Relaxed structures: Au5Cu

Films of Au5Cu with (10-10) faces were cut to different thicknesses. Each has the bulk's composition, and bare surfaces. Indices refer to the conventional cell of the ordered crystal (P-62m). On the hexagonal axes of the simpler crystal in which Cu and Au aren't told apart, (10-10) is of the type {11-20}. The in-plane lattice was held at the bulk's, and all atoms relaxed.

Au5Cu (P-62m), relaxed in r2SCAN+SOC (our DFT code):
{"group": "P-62m", "cell": {"a": 4.938, "c": 4.698}, "sites": [["Au", "2c", "1/3", "2/3", 0], ["Au", "3g", 0, 0.6737, 0.5], ["Cu", "1a", 0, 0, 0]]}

The (10-10) surface of Au5Cu (P-62m), 4.2 Å film, relaxed in r2SCAN (our DFT code):
6
Lattice="4.9562 0 0 0 4.7098 0 0 0 15.832" pbc="T T F"
Au 0.115 0 6.539
Au 1.571 2.355 6.521
Cu 2.552 0 7.916
Au 3.989 2.355 7.916
Au 0.115 0 9.293
Au 1.571 2.355 9.311

The (10-10) surface of Au5Cu (P-62m), 4.2 Å film, relaxed in PBEsol (Quantum ESPRESSO):
6
Lattice="4.9006 0 0 0 4.6637 0 0 0 15.832" pbc="T T F"
Au 1.564 2.332 6.537
Au 0.096 0 6.553
Cu 2.515 0 7.916
Au 3.965 2.332 7.916
Au 0.096 0 9.279
Au 1.564 2.332 9.295

The (10-10) surface of Au5Cu (P-62m), 4.2 Å film, relaxed in r2SCAN+SOC (our DFT code):
6
Lattice="4.9385 0 0 0 4.698 0 0 0 15.832" pbc="T T F"
Au 0.115 0 6.548
Au 1.562 2.349 6.531
Cu 2.546 0 7.916
Au 3.977 2.349 7.916
Au 0.115 0 9.284
Au 1.562 2.349 9.301

The (10-10) surface of Au5Cu (P-62m), 8.5 Å film, relaxed in r2SCAN (our DFT code):
12
Lattice="4.9562 0 0 0 4.7098 0 0 0 20.08" pbc="T T F"
Au 0.16 0 6.636
Au 1.583 2.355 6.551
Au 4.019 2.355 7.722
Cu 2.566 0 7.856
Au 1.679 2.355 9.327
Au 4.861 0 9.394
Au 2.383 0 10.686
Au 4.157 2.355 10.753
Cu 0.088 0 12.224
Au 1.541 2.355 12.358
Au 2.638 0 13.444
Au 4.061 2.355 13.529

The (10-10) surface of Au5Cu (P-62m), 8.5 Å film, relaxed in PBEsol (Quantum ESPRESSO):
12
Lattice="4.9006 0 0 0 4.6637 0 0 0 20.08" pbc="T T F"
Au 1.579 2.332 6.582
Au 0.145 0 6.657
Au 3.989 2.332 7.778
Cu 2.525 0 7.885
Au 1.639 2.332 9.335
Au 4.825 0 9.39
Au 2.374 0 10.69
Au 4.089 2.332 10.745
Cu 0.074 0 12.195
Au 1.539 2.332 12.302
Au 2.596 0 13.423
Au 4.029 2.332 13.498

The (10-10) surface of Au5Cu (P-62m), 8.5 Å film, relaxed in r2SCAN+SOC (our DFT code):
12
Lattice="4.9385 0 0 0 4.698 0 0 0 20.08" pbc="T T F"
Au 0.161 0 6.648
Au 1.57 2.349 6.568
Au 4.003 2.349 7.726
Cu 2.559 0 7.852
Au 1.671 2.349 9.336
Au 4.851 0 9.395
Au 2.382 0 10.685
Au 4.141 2.349 10.744
Cu 0.09 0 12.228
Au 1.534 2.349 12.354
Au 2.63 0 13.432
Au 4.039 2.349 13.512

The (10-10) surface of Au5Cu (P-62m), 12.7 Å film, relaxed in r2SCAN (our DFT code):
18
Lattice="4.9562 0 0 0 4.7098 0 0 0 24.328" pbc="T T F"
Au 1.612 2.355 6.507
Au 0.201 0 6.632
Au 4.046 2.355 7.701
Cu 2.604 0 7.831
Au 1.678 2.355 9.275
Au 4.881 0 9.392
Au 2.408 0 10.747
Au 4.119 2.355 10.759
Cu 4.884 0 12.164
Au 1.58 2.355 12.164
Au 2.408 0 13.581
Au 4.119 2.355 13.569
Au 4.881 0 14.936
Au 1.678 2.355 15.053
Cu 2.604 0 16.497
Au 4.046 2.355 16.627
Au 0.201 0 17.696
Au 1.612 2.355 17.82

The (10-10) surface of Au5Cu (P-62m), 12.7 Å film, relaxed in PBEsol (Quantum ESPRESSO):
18
Lattice="4.9006 0 0 0 4.6637 0 0 0 24.328" pbc="T T F"
Au 1.604 2.332 6.557
Au 0.179 0 6.67
Au 4.012 2.332 7.774
Cu 2.552 0 7.894
Au 1.644 2.332 9.302
Au 4.845 0 9.407
Au 2.396 0 10.761
Au 4.067 2.332 10.767
Cu 4.843 0 12.164
Au 1.564 2.332 12.164
Au 2.396 0 13.567
Au 4.067 2.332 13.561
Au 4.845 0 14.921
Au 1.644 2.332 15.026
Cu 2.552 0 16.434
Au 4.012 2.332 16.554
Au 0.179 0 17.658
Au 1.604 2.332 17.771

The (10-10) surface of Au5Cu (P-62m), 12.7 Å film, relaxed in r2SCAN+SOC (our DFT code):
18
Lattice="4.9385 0 0 0 4.698 0 0 0 24.328" pbc="T T F"
Au 1.597 2.349 6.532
Au 0.196 0 6.648
Au 4.027 2.349 7.711
Cu 2.593 0 7.838
Au 1.669 2.349 9.288
Au 4.871 0 9.397
Au 2.407 0 10.75
Au 4.105 2.349 10.76
Cu 4.875 0 12.164
Au 1.578 2.349 12.164
Au 2.407 0 13.578
Au 4.105 2.349 13.568
Au 4.871 0 14.931
Au 1.669 2.349 15.04
Cu 2.593 0 16.49
Au 4.027 2.349 16.617
Au 0.196 0 17.68
Au 1.597 2.349 17.796

The (10-10) surface of Au5Cu (P-62m), 17.0 Å film, relaxed in r2SCAN (our DFT code):
24
Lattice="4.9562 0 0 0 4.7098 0 0 0 28.5759" pbc="T T F"
Au 1.601 2.355 6.487
Au 0.176 0 6.594
Au 4.037 2.355 7.674
Cu 2.586 0 7.838
Au 1.685 2.355 9.257
Au 4.922 0 9.365
Au 2.446 0 10.723
Au 4.139 2.355 10.723
Au 1.592 2.355 12.148
Cu 4.929 0 12.15
Au 4.122 2.355 13.53
Au 2.458 0 13.571
Au 4.936 0 15.005
Au 1.644 2.355 15.046
Cu 2.451 0 16.426
Au 4.07 2.355 16.428
Au 4.924 0 17.853
Au 1.661 2.355 17.853
Au 2.443 0 19.211
Au 4.163 2.355 19.319
Cu 0.108 0 20.738
Au 1.559 2.355 20.902
Au 2.655 0 21.982
Au 4.079 2.355 22.089

The (10-10) surface of Au5Cu (P-62m), 17.0 Å film, relaxed in PBEsol (Quantum ESPRESSO):
24
Lattice="4.9006 0 0 0 4.6637 0 0 0 28.5759" pbc="T T F"
Au 1.603 2.332 6.556
Au 0.168 0 6.654
Au 4.014 2.332 7.769
Cu 2.546 0 7.905
Au 1.654 2.332 9.303
Au 4.869 0 9.399
Au 2.419 0 10.758
Au 4.084 2.332 10.752
Cu 4.873 0 12.169
Au 1.576 2.332 12.165
Au 4.072 2.332 13.541
Au 2.427 0 13.578
Au 4.877 0 14.998
Au 1.622 2.332 15.035
Cu 2.422 0 16.407
Au 4.027 2.332 16.411
Au 4.869 0 17.818
Au 1.634 2.332 17.824
Au 2.419 0 19.177
Au 4.104 2.332 19.273
Cu 0.096 0 20.671
Au 1.563 2.332 20.807
Au 2.619 0 21.921
Au 4.053 2.332 22.02

The (10-10) surface of Au5Cu (P-62m), 17.0 Å film, relaxed in r2SCAN+SOC (our DFT code):
24
Lattice="4.9385 0 0 0 4.698 0 0 0 28.5759" pbc="T T F"
Au 1.587 2.349 6.517
Au 0.175 0 6.618
Au 4.02 2.349 7.691
Cu 2.577 0 7.849
Au 1.677 2.349 9.276
Au 4.906 0 9.377
Au 2.44 0 10.734
Au 4.124 2.349 10.73
Cu 4.913 0 12.157
Au 1.591 2.349 12.153
Au 4.108 2.349 13.534
Au 2.451 0 13.574
Au 4.92 0 15.002
Au 1.639 2.349 15.042
Cu 2.444 0 16.419
Au 4.06 2.349 16.423
Au 4.909 0 17.842
Au 1.655 2.349 17.846
Au 2.437 0 19.199
Au 4.146 2.349 19.3
Cu 0.108 0 20.727
Au 1.551 2.349 20.885
Au 2.644 0 21.958
Au 4.056 2.349 22.059
